Relaxed structures: Hf5NbCN5

Hydrostatic pressure was applied to Hf5NbCN5. The atoms and the lattice relaxed at each pressure.

Hf5NbCN5 (P3m1), at 4 GPa, relaxed in PBE (Quantum ESPRESSO):
{"group": "P3m1", "cell": {"a": 3.201, "c": 15.612}, "sites": [["C", "1a", 0, 0, 0.5812], ["Hf", "1a", 0, 0, 0.8358], ["Hf", "1b", "1/3", "2/3", 0.0008], ["Hf", "1b", "1/3", "2/3", 0.4971], ["Hf", "1c", "2/3", "1/3", 0.171], ["Hf", "1c", "2/3", "1/3", 0.6651], ["N", "1a", 0, 0, 0.0863], ["N", "1b", "1/3", "2/3", 0.2487], ["N", "1b", "1/3", "2/3", 0.7526], ["N", "1c", "2/3", "1/3", 0.4127], ["N", "1c", "2/3", "1/3", 0.9182], ["Nb", "1a", 0, 0, 0.3305]]}

Hf5NbCN5 (P3m1), at 8 GPa, relaxed in PBE (Quantum ESPRESSO):
{"group": "P3m1", "cell": {"a": 3.186, "c": 15.541}, "sites": [["C", "1a", 0, 0, 0.5812], ["Hf", "1a", 0, 0, 0.8358], ["Hf", "1b", "1/3", "2/3", 0.0008], ["Hf", "1b", "1/3", "2/3", 0.497], ["Hf", "1c", "2/3", "1/3", 0.1709], ["Hf", "1c", "2/3", "1/3", 0.6652], ["N", "1a", 0, 0, 0.0863], ["N", "1b", "1/3", "2/3", 0.2489], ["N", "1b", "1/3", "2/3", 0.7525], ["N", "1c", "2/3", "1/3", 0.4126], ["N", "1c", "2/3", "1/3", 0.9182], ["Nb", "1a", 0, 0, 0.3306]]}

Hf5NbCN5 (P3m1), at 16 GPa, relaxed in PBE (Quantum ESPRESSO):
{"group": "P3m1", "cell": {"a": 3.16, "c": 15.409}, "sites": [["C", "1a", 0, 0, 0.5812], ["Hf", "1a", 0, 0, 0.8357], ["Hf", "1b", "1/3", "2/3", 0.0009], ["Hf", "1b", "1/3", "2/3", 0.4969], ["Hf", "1c", "2/3", "1/3", 0.1707], ["Hf", "1c", "2/3", "1/3", 0.6654], ["N", "1a", 0, 0, 0.0863], ["N", "1b", "1/3", "2/3", 0.2492], ["N", "1b", "1/3", "2/3", 0.7524], ["N", "1c", "2/3", "1/3", 0.4126], ["N", "1c", "2/3", "1/3", 0.9182], ["Nb", "1a", 0, 0, 0.3307]]}
